Crystal record: NaHgAsS3 (Cc)

NaHgAsS3 was modelled from AgHgAsS3 (Cc) by replacing Ag by Na.

The geometry is from PBE (Quantum ESPRESSO, 50 Ry cutoff) under symmetry constraints. Single-point runs followed with the hybrid PBE0@PBE (GPAW). Values from the machine-learned potential PET-MAD-S 1.6 follow a separate relaxation.

Computing times, on virtual CPUs of a shared server
Method | k-points | One run
PBE (Quantum ESPRESSO) | 5×5×4 | 2.9 min on 8 CPUs
r2SCAN+rVV10 (VASP) | 5×5×4 | not given
PBE0@PBE (GPAW) | 3×3×2 | not given
PET-MAD-S 1.6 | n/a | under 1 s on 1 CPU
One run is the wall time to compute the 12-atom cell from scratch, at fixed geometry with those k-points, plus any analysis of its bands, orbitals and charges, which differs between methods.

Spin-orbit coupling is left out of the properties listed below, though the crystal holds Hg. The formation energy's elemental references include the S8 molecule.

data_NaHgAsS3
_symmetry_space_group_name_H-M 'Cc'
_symmetry_Int_Tables_number 9
_cell_length_a 6.939
_cell_length_b 11.778
_cell_length_c 7.932
_cell_angle_alpha 90
_cell_angle_beta 113.03
_cell_angle_gamma 90
loop_
_atom_site_label
_atom_site_fract_x
_atom_site_fract_y
_atom_site_fract_z
S1 0.2896 0.104 0.4345
S2 0.2694 0.4754 0.4759
S3 0.2154 0.2364 0.9314
As1 0.0203 0.6061 0.2949
Na1 0.0162 0.2778 0.2583
Hg1 0.0161 0.0647 0.7727

At 0 K, PET-MAD-S 1.6 finds no imaginary vibration in a supercell of 48 atoms.

Property | Method and value
Band gap (eV) | PBE gives 1.66, PBE0@PBE gives 3.10
Formation energy (eV/atom) | PBE gives −0.427, PET-MAD-S 1.6 gives −0.550
Volume per atom (Å³) | PBE gives 24.86, PET-MAD-S 1.6 gives 23.73
Bulk modulus (GPa) | PET-MAD-S 1.6 gives 25
Harmonic-mean electron mass (m_e) | PBE gives 0.606

In PBE the gap is indirect; the valence edge is mainly S p.